Relaxed structures: AlBiS2

In AlBiS2, every Al atom was replaced by Ga or In. Each began in the structure of AlBiS2, and the atoms and the lattice relaxed within its symmetry.

GaBiS2 (P2/c), relaxed in OFR2 (VASP):
{"group": "P2/c", "cell": {"a": 8.433, "b": 3.535, "c": 6.131, "beta": 103.69}, "sites": [["Bi", "2e", 0, 0.2054, 0.25], ["Ga", "2f", 0.5, 0.2482, 0.75], ["S", "4g", 0.3373, 0.2475, 0.3634]]}

InBiS2 (P2/c), unstable to distortion according to a learned potential, relaxed in OFR2 (VASP):
{"group": "P2/c", "cell": {"a": 8.673, "b": 3.707, "c": 6.49, "beta": 104.2}, "sites": [["Bi", "2e", 0, 0.1767, 0.25], ["In", "2f", 0.5, 0.2517, 0.75], ["S", "4g", 0.3267, 0.244, 0.3607]]}

InBiS2 (P2/c), held on the lattice of AlBiS2, relaxed in r2SCAN (our DFT code):
{"group": "P2/c", "cell": {"a": 8.439, "b": 3.528, "c": 6.093, "beta": 103.92}, "sites": [["Bi", "2e", 0, 0.1938, 0.25], ["In", "2f", 0.5, 0.2462, 0.75], ["S", "4g", 0.3205, 0.2514, 0.3564]]}

InBiS2 (P2/c), held on the lattice of AlBiS2, relaxed in PBEsol (our DFT code):
{"group": "P2/c", "cell": {"a": 8.399, "b": 3.503, "c": 6.046, "beta": 103.89}, "sites": [["Bi", "2e", 0, 0.2055, 0.25], ["In", "2f", 0.5, 0.2446, 0.75], ["S", "4g", 0.3192, 0.2533, 0.3559]]}

InBiS2 (P2/c), held on the lattice of AlBiS2, relaxed in OFR2 (VASP):
{"group": "P2/c", "cell": {"a": 8.399, "b": 3.503, "c": 6.051, "beta": 103.84}, "sites": [["Bi", "2e", 0, 0.1922, 0.25], ["In", "2f", 0.5, 0.2449, 0.75], ["S", "4g", 0.3193, 0.2528, 0.3564]]}
